Relaxed structures: Hf2Al3C4

In Hf2Al3C4, every Hf atom was replaced by Ti, Zr or Ta. Each began in the structure of Hf2Al3C4, and the atoms and the lattice relaxed within its symmetry.

Ta2Al3C4 (P63/mmc), relaxed in r2SCAN:
{"group": "P6_3/mmc", "cell": {"a": 3.281, "c": 21.501}, "sites": [["Al", "2c", "1/3", "2/3", 0.25], ["Al", "4e", 0, 0, 0.1559], ["C", "2a", 0, 0, 0], ["C", "2b", 0, 0, 0.25], ["C", "4f", "1/3", "2/3", 0.1241], ["Ta", "4f", "1/3", "2/3", 0.5525]]}

Ta2Al3C4 (P63/mmc), relaxed in PBEsol:
{"group": "P6_3/mmc", "cell": {"a": 3.273, "c": 21.446}, "sites": [["Al", "2c", "1/3", "2/3", 0.25], ["Al", "4e", 0, 0, 0.1555], ["C", "2a", 0, 0, 0], ["C", "2b", 0, 0, 0.25], ["C", "4f", "1/3", "2/3", 0.1231], ["Ta", "4f", "1/3", "2/3", 0.5525]]}

Ti2Al3C4 (P63/mmc), held on the lattice of Hf2Al3C4, relaxed in r2SCAN:
{"group": "P6_3/mmc", "cell": {"a": 3.324, "c": 22.055}, "sites": [["Al", "2c", "1/3", "2/3", 0.25], ["Al", "4e", 0, 0, 0.1536], ["C", "2a", 0, 0, 0], ["C", "2b", 0, 0, 0.25], ["C", "4f", "1/3", "2/3", 0.1209], ["Ti", "4f", "1/3", "2/3", 0.554]]}

Ti2Al3C4 (P63/mmc), held on the lattice of Hf2Al3C4, relaxed in PBEsol:
{"group": "P6_3/mmc", "cell": {"a": 3.316, "c": 21.963}, "sites": [["Al", "2c", "1/3", "2/3", 0.25], ["Al", "4e", 0, 0, 0.1528], ["C", "2a", 0, 0, 0], ["C", "2b", 0, 0, 0.25], ["C", "4f", "1/3", "2/3", 0.1195], ["Ti", "4f", "1/3", "2/3", 0.5537]]}
